Relaxed structures: Pt2GeSi

In Pt2GeSi, every Ge atom was replaced by Pd, Sn or Pb. Each began in the structure of Pt2GeSi, and the atoms and the lattice relaxed within its symmetry.

Pt2PbSi (Pmc21), held on the lattice of Pt2GeSi, relaxed in PBEsol (VASP):
{"group": "Pmc2_1", "cell": {"a": 3.655, "b": 6.019, "c": 5.657}, "sites": [["Pb", "2a", 0, 0.3574, 0.1664], ["Pt", "2a", 0, 0.0443, 0.505], ["Pt", "2b", 0.5, 0.3812, 0.5146], ["Si", "2b", 0.5, 0.1281, 0.8141]]}
